Relaxed structures: TiOsIrAl

In TiOsIrAl, every Ti atom was replaced by Zr or Hf. Each began in the structure of TiOsIrAl, and the atoms and the lattice relaxed within its symmetry.

TiOsIrAl (F-43m), relaxed in PBEsol (VASP):
{"group": "F-43m", "cell": {"a": 6.056}, "sites": [["Al", "4b", 0, 0, 0.5], ["Ir", "4d", 0.25, 0.25, 0.75], ["Os", "4c", 0.25, 0.25, 0.25], ["Ti", "4a", 0, 0, 0]]}

TiOsIrAl (F-43m), relaxed in WC (Quantum ESPRESSO):
{"group": "F-43m", "cell": {"a": 6.065}, "sites": [["Al", "4b", 0, 0, 0.5], ["Ir", "4d", 0.25, 0.25, 0.75], ["Os", "4c", 0.25, 0.25, 0.25], ["Ti", "4a", 0, 0, 0]]}

TiOsIrAl (F-43m), relaxed in rSCAN (GPAW):
{"group": "F-43m", "cell": {"a": 6.078}, "sites": [["Al", "4b", 0, 0, 0.5], ["Ir", "4d", 0.25, 0.25, 0.75], ["Os", "4c", 0.25, 0.25, 0.25], ["Ti", "4a", 0, 0, 0]]}

ZrOsIrAl (F-43m), relaxed in PBEsol (VASP):
{"group": "F-43m", "cell": {"a": 6.273}, "sites": [["Al", "4b", 0, 0, 0.5], ["Ir", "4d", 0.25, 0.25, 0.75], ["Os", "4c", 0.25, 0.25, 0.25], ["Zr", "4a", 0, 0, 0]]}

ZrOsIrAl (F-43m), relaxed in WC (Quantum ESPRESSO):
{"group": "F-43m", "cell": {"a": 6.281}, "sites": [["Al", "4b", 0, 0, 0.5], ["Ir", "4d", 0.25, 0.25, 0.75], ["Os", "4c", 0.25, 0.25, 0.25], ["Zr", "4a", 0, 0, 0]]}

ZrOsIrAl (F-43m), relaxed in rSCAN (GPAW):
{"group": "F-43m", "cell": {"a": 6.295}, "sites": [["Al", "4b", 0, 0, 0.5], ["Ir", "4d", 0.25, 0.25, 0.75], ["Os", "4c", 0.25, 0.25, 0.25], ["Zr", "4a", 0, 0, 0]]}

HfOsIrAl (F-43m), relaxed in PBEsol (VASP):
{"group": "F-43m", "cell": {"a": 6.239}, "sites": [["Al", "4b", 0, 0, 0.5], ["Hf", "4a", 0, 0, 0], ["Ir", "4d", 0.25, 0.25, 0.75], ["Os", "4c", 0.25, 0.25, 0.25]]}

HfOsIrAl (F-43m), relaxed in WC (Quantum ESPRESSO):
{"group": "F-43m", "cell": {"a": 6.262}, "sites": [["Al", "4b", 0, 0, 0.5], ["Hf", "4a", 0, 0, 0], ["Ir", "4d", 0.25, 0.25, 0.75], ["Os", "4c", 0.25, 0.25, 0.25]]}

HfOsIrAl (F-43m), relaxed in rSCAN (GPAW):
{"group": "F-43m", "cell": {"a": 6.267}, "sites": [["Al", "4b", 0, 0, 0.5], ["Hf", "4a", 0, 0, 0], ["Ir", "4d", 0.25, 0.25, 0.75], ["Os", "4c", 0.25, 0.25, 0.25]]}

HfOsIrAl (F-43m), held on the lattice of TiOsIrAl, relaxed in r2SCAN (VASP):
{"group": "F-43m", "cell": {"a": 6.081}, "sites": [["Al", "4b", 0, 0, 0.5], ["Hf", "4a", 0, 0, 0], ["Ir", "4d", 0.25, 0.25, 0.75], ["Os", "4c", 0.25, 0.25, 0.25]]}

HfOsIrAl (F-43m), held on the lattice of TiOsIrAl, relaxed in PBEsol (VASP):
{"group": "F-43m", "cell": {"a": 6.056}, "sites": [["Al", "4b", 0, 0, 0.5], ["Hf", "4a", 0, 0, 0], ["Ir", "4d", 0.25, 0.25, 0.75], ["Os", "4c", 0.25, 0.25, 0.25]]}

HfOsIrAl (F-43m), held on the lattice of TiOsIrAl, relaxed in WC (Quantum ESPRESSO):
{"group": "F-43m", "cell": {"a": 6.065}, "sites": [["Al", "4b", 0, 0, 0.5], ["Hf", "4a", 0, 0, 0], ["Ir", "4d", 0.25, 0.25, 0.75], ["Os", "4c", 0.25, 0.25, 0.25]]}

HfOsIrAl (F-43m), held on the lattice of TiOsIrAl, relaxed in rSCAN (GPAW):
{"group": "F-43m", "cell": {"a": 6.078}, "sites": [["Al", "4b", 0, 0, 0.5], ["Hf", "4a", 0, 0, 0], ["Ir", "4d", 0.25, 0.25, 0.75], ["Os", "4c", 0.25, 0.25, 0.25]]}
